Zr2Cu2Ag2InAl (P-4m2)

Zr2Cu2Ag2InAl was modelled from Zr2Pd2Ag2InAl (P-4m2) by replacing Pd by Cu.

Method
The geometry is from r2SCAN (500 eV cutoff) under symmetry constraints. Values from PBEsol and the machine-learned potential MACE-MPA-0 follow a separate relaxation.

Computing times, on virtual CPUs of a shared Intel Xeon server
Method | k-points | One run
r2SCAN | 9×9×6 | 3.9 min on 1 CPU
PBEsol | 9×9×6 | 2.1 min on 1 CPU
r2SCAN+SOC | 9×9×6 | 2.6 min on 4 CPUs
HSE06 | 7×7×5 | 2.7 min on 6 CPUs
HSE12s+SOC | 7×7×5 | 4.9 min on 16 CPUs
MACE-MPA-0 | n/a | under 1 s on 1 CPU
One run is the wall time to compute the 8-atom cell from scratch, at fixed geometry with those k-points, plus any analysis of its bands, orbitals and charges, which differs between methods.

The resistivity is only the part that phonons cause in a perfect, ordered crystal, by the Boltzmann equation with harmonic phonons and no thermal expansion. In tests, half of 74 compounds measured 1.1 to 2 times r2SCAN's value, or 1.2 to 2.1 times PBEsol's, in part from their defects. A quarter measured more, carbides often several times as much, and a few about a third less than was computed. The mean over directions is the inverse of the mean conductivity, and is near a polycrystal's value.

Properties
Method | Formation energy (eV/atom) | Volume per atom (Å³) | Resistivity from phonons at 300 K (mean over directions), in μΩ cm | Bulk modulus (GPa)
r2SCAN | −0.212 | 17.19 | 23.3 | n/a
PBEsol | −0.227 | 16.84 | 23.8 | 130
MACE-MPA-0 | −0.196 | 17.48 | n/a | 123

It has no band gap in r2SCAN. It has none in HSE06 or HSE12s+SOC either.

Stability
At 0 K, r2SCAN finds no imaginary vibration in a supercell of 144 atoms.

Structure
data_Zr2Cu2Ag2InAl
_symmetry_space_group_name_H-M 'P-4m2'
_symmetry_Int_Tables_number 115
_cell_length_a 4.585
_cell_length_b 4.585
_cell_length_c 6.541
_cell_angle_alpha 90
_cell_angle_beta 90
_cell_angle_gamma 90
loop_
_atom_site_label
_atom_site_fract_x
_atom_site_fract_y
_atom_site_fract_z
Al1 0 0 0.5
Zr1 0 0 0
Zr2 0.5 0.5 0.5
Cu1 0 0.5 0.265
Ag1 0.5 0 0.2624
In1 0.5 0.5 0